Trigonal La2CH from first principles

This crystal was built from La2CCl (R-3m) by replacing Cl by H.

We optimised the atoms and lattice with plane-wave PBEsol in VASP, keeping the symmetry. For comparison we relaxed it with the machine-learned potential SevenNet-l3i5.

Computing times, on virtual CPUs of a shared server
Method | k-points | One run
PBEsol (VASP) | 11×11×11 | 2.9 min on 2 CPUs
SevenNet-l3i5 | n/a | under 1 s on 1 CPU
One run is the wall time to compute the 4-atom cell from scratch, at fixed geometry with those k-points, plus any analysis of its bands, orbitals and charges, which differs between methods.

The formation energy's elemental references include diamond-cubic C. The plasma energy is the unscreened one, from the bands' slopes on the Fermi surface, which was sampled on a fine grid of its own, and not on the k-mesh. It is not the plasmon's energy, which is shifted by transitions between bands. Among metals that have been measured, Drude fits to optical data mostly come within 10% of such values for simple and noble metals. They are up to about 40% lower for transition metals and their compounds, and lower still for strongly correlated ones. The mean over directions is a root mean square, and can be far from the value in any one direction: here the values in the basal plane and along c differ by a factor of up to 1.5. The product ρλ of resistivity and mean free path follows from the Fermi surface alone, which was sampled on a fine grid of its own, and not on the k-mesh. It assumes one mean free path λ for all electrons, and gives neither ρ nor λ by itself. The smaller it is, the less resistivity a thin film's or wire's surfaces add. As a guide to real films it is rough: among metals that have been measured, fits to resistivity against thickness match it for some, and are larger for most, at times tenfold. The mean over directions is a harmonic one, and can be far from the value in any one direction: here the values in the basal plane and along c differ by a factor of up to 2.2.

Formation energy (eV/atom): PBEsol gives −0.328, SevenNet-l3i5 gives −0.340
Volume per atom (Å³): PBEsol gives 18.90, SevenNet-l3i5 gives 20.03
Drude plasma energy (mean over directions), in eV: PBEsol gives 3.58
Resistivity times mean free path, ρλ (mean over directions), in 10⁻¹⁶ Ω m²: PBEsol gives 17.8

It has no band gap in PBEsol, and the states at the Fermi level are mainly La d.

At 0 K, SevenNet-l3i5 finds it unstable, with imaginary vibration in a supercell of 32 atoms (down to 49i cm⁻¹).

{"space_group": "R-3m (No. 166, hexagonal axes)", "abc_angstrom": [3.743, 3.743, 18.692], "angles": [90, 90, 120], "sites": [["C", "3b", 0, 0, 0.5], ["H", "3a", 0, 0, 0], ["La", "6c", 0, 0, 0.2437]]}